Relaxed structures: Ta3Zr2Fe2

Biaxial strain was applied to Ta3Zr2Fe2 in the (001) plane. Positive strain is tensile. Indices refer to the conventional cell of the ordered crystal (C2/m). The atoms and the rest of the lattice relaxed, so that the only stress is the imposed one.

Ta3Zr2Fe2 (C2/m), relaxed in r2SCAN:
{"group": "C2/m", "cell": {"a": 10.557, "b": 3.131, "c": 7.843, "beta": 109.98}, "sites": [["Fe", "4i", 0.1503, 0.5, 0.2217], ["Ta", "2a", 0, 0, 0], ["Ta", "4i", 0.1187, 0, 0.4403], ["Zr", "4i", 0.1571, 0.5, 0.8054]]}

Ta3Zr2Fe2 (C2/m), relaxed in PBEsol:
{"group": "C2/m", "cell": {"a": 10.425, "b": 3.137, "c": 7.734, "beta": 109.89}, "sites": [["Fe", "4i", 0.1505, 0.5, 0.2204], ["Ta", "2a", 0, 0, 0], ["Ta", "4i", 0.1197, 0, 0.442], ["Zr", "4i", 0.1562, 0.5, 0.8051]]}

Ta3Zr2Fe2 (C2/m), relaxed in HSE06:
{"group": "C2/m", "cell": {"a": 10.564, "b": 3.07, "c": 7.964, "beta": 109.5}, "sites": [["Fe", "4i", 0.1513, 0.5, 0.2217], ["Ta", "2a", 0, 0, 0], ["Ta", "4i", 0.1172, 0, 0.438], ["Zr", "4i", 0.1597, 0.5, 0.8059]]}

Ta3Zr2Fe2 (C2/m), -2.4% biaxial strain in the (001) plane, relaxed in r2SCAN:
{"group": "C2/m", "cell": {"a": 10.303, "b": 3.056, "c": 8.02, "beta": 108.97}, "sites": [["Fe", "4i", 0.1489, 0.5, 0.2211], ["Ta", "2a", 0, 0, 0], ["Ta", "4i", 0.1185, 0, 0.4419], ["Zr", "4i", 0.1581, 0.5, 0.8058]]}

Ta3Zr2Fe2 (C2/m), -2.4% biaxial strain in the (001) plane, relaxed in PBEsol:
{"group": "C2/m", "cell": {"a": 10.175, "b": 3.062, "c": 7.913, "beta": 108.91}, "sites": [["Fe", "4i", 0.1496, 0.5, 0.22], ["Ta", "2a", 0, 0, 0], ["Ta", "4i", 0.1192, 0, 0.443], ["Zr", "4i", 0.1568, 0.5, 0.8057]]}

Ta3Zr2Fe2 (C2/m), -2.4% biaxial strain in the (001) plane, relaxed in HSE06:
{"group": "C2/m", "cell": {"a": 10.317, "b": 2.996, "c": 8.129, "beta": 108.71}, "sites": [["Fe", "4i", 0.1488, 0.5, 0.2221], ["Ta", "2a", 0, 0, 0], ["Ta", "4i", 0.1178, 0, 0.4406], ["Zr", "4i", 0.1606, 0.5, 0.806]]}

Ta3Zr2Fe2 (C2/m), -1.2% biaxial strain in the (001) plane, relaxed in r2SCAN:
{"group": "C2/m", "cell": {"a": 10.429, "b": 3.094, "c": 7.929, "beta": 109.41}, "sites": [["Fe", "4i", 0.1497, 0.5, 0.2211], ["Ta", "2a", 0, 0, 0], ["Ta", "4i", 0.1185, 0, 0.441], ["Zr", "4i", 0.1577, 0.5, 0.8057]]}

Ta3Zr2Fe2 (C2/m), -1.2% biaxial strain in the (001) plane, relaxed in PBEsol:
{"group": "C2/m", "cell": {"a": 10.3, "b": 3.1, "c": 7.822, "beta": 109.34}, "sites": [["Fe", "4i", 0.1501, 0.5, 0.2199], ["Ta", "2a", 0, 0, 0], ["Ta", "4i", 0.1193, 0, 0.4424], ["Zr", "4i", 0.1566, 0.5, 0.8055]]}

Ta3Zr2Fe2 (C2/m), -1.2% biaxial strain in the (001) plane, relaxed in HSE06:
{"group": "C2/m", "cell": {"a": 10.444, "b": 3.033, "c": 8.043, "beta": 109.1}, "sites": [["Fe", "4i", 0.1501, 0.5, 0.2217], ["Ta", "2a", 0, 0, 0], ["Ta", "4i", 0.1175, 0, 0.4392], ["Zr", "4i", 0.1602, 0.5, 0.8059]]}

Ta3Zr2Fe2 (C2/m), +1.2% biaxial strain in the (001) plane, relaxed in r2SCAN:
{"group": "C2/m", "cell": {"a": 10.683, "b": 3.169, "c": 7.757, "beta": 110.79}, "sites": [["Fe", "4i", 0.1514, 0.5, 0.2235], ["Ta", "2a", 0, 0, 0], ["Ta", "4i", 0.1192, 0, 0.4399], ["Zr", "4i", 0.156, 0.5, 0.8049]]}

Ta3Zr2Fe2 (C2/m), +1.2% biaxial strain in the (001) plane, relaxed in PBEsol:
{"group": "C2/m", "cell": {"a": 10.55, "b": 3.175, "c": 7.648, "beta": 110.65}, "sites": [["Fe", "4i", 0.1512, 0.5, 0.2219], ["Ta", "2a", 0, 0, 0], ["Ta", "4i", 0.1202, 0, 0.4419], ["Zr", "4i", 0.1552, 0.5, 0.8046]]}

Ta3Zr2Fe2 (C2/m), +1.2% biaxial strain in the (001) plane, relaxed in HSE06:
{"group": "C2/m", "cell": {"a": 10.698, "b": 3.107, "c": 7.89, "beta": 110.16}, "sites": [["Fe", "4i", 0.1523, 0.5, 0.2229], ["Ta", "2a", 0, 0, 0], ["Ta", "4i", 0.1167, 0, 0.437], ["Zr", "4i", 0.1592, 0.5, 0.8061]]}

Ta3Zr2Fe2 (C2/m), +2.4% biaxial strain in the (001) plane, relaxed in r2SCAN:
{"group": "C2/m", "cell": {"a": 10.811, "b": 3.207, "c": 7.681, "beta": 112.11}, "sites": [["Fe", "4i", 0.1537, 0.5, 0.2277], ["Ta", "2a", 0, 0, 0], ["Ta", "4i", 0.1201, 0, 0.4397], ["Zr", "4i", 0.1536, 0.5, 0.8045]]}

Ta3Zr2Fe2 (C2/m), +2.4% biaxial strain in the (001) plane, relaxed in PBEsol:
{"group": "C2/m", "cell": {"a": 10.676, "b": 3.213, "c": 7.573, "beta": 111.83}, "sites": [["Fe", "4i", 0.1528, 0.5, 0.2255], ["Ta", "2a", 0, 0, 0], ["Ta", "4i", 0.1209, 0, 0.4421], ["Zr", "4i", 0.1534, 0.5, 0.8044]]}

Ta3Zr2Fe2 (C2/m), +2.4% biaxial strain in the (001) plane, relaxed in HSE06:
{"group": "C2/m", "cell": {"a": 10.826, "b": 3.144, "c": 7.842, "beta": 112.18}, "sites": [["Fe", "4i", 0.1563, 0.5, 0.2314], ["Ta", "2a", 0, 0, 0], ["Ta", "4i", 0.115, 0, 0.4372], ["Zr", "4i", 0.1578, 0.5, 0.8097]]}

Ta3Zr2Fe2 (C2/m), +2.4% biaxial strain in the (001) plane, other dimensions held, relaxed in r2SCAN:
{"group": "C2/m", "cell": {"a": 10.81, "b": 3.207, "c": 7.864, "beta": 110.42}, "sites": [["Fe", "4i", 0.1498, 0.5, 0.2223], ["Ta", "2a", 0, 0, 0], ["Ta", "4i", 0.12, 0, 0.4369], ["Zr", "4i", 0.1565, 0.5, 0.8029]]}

Ta3Zr2Fe2 (C2/m), +2.4% biaxial strain in the (001) plane, other dimensions held, relaxed in PBEsol:
{"group": "C2/m", "cell": {"a": 10.675, "b": 3.213, "c": 7.756, "beta": 110.33}, "sites": [["Fe", "4i", 0.1497, 0.5, 0.221], ["Ta", "2a", 0, 0, 0], ["Ta", "4i", 0.121, 0, 0.439], ["Zr", "4i", 0.1556, 0.5, 0.8026]]}

Ta3Zr2Fe2 (C2/m), +2.4% biaxial strain in the (001) plane, other dimensions held, relaxed in HSE06:
{"group": "C2/m", "cell": {"a": 10.824, "b": 3.144, "c": 7.982, "beta": 109.98}, "sites": [["Fe", "4i", 0.1511, 0.5, 0.2218], ["Ta", "2a", 0, 0, 0], ["Ta", "4i", 0.1172, 0, 0.4348], ["Zr", "4i", 0.1602, 0.5, 0.8046]]}
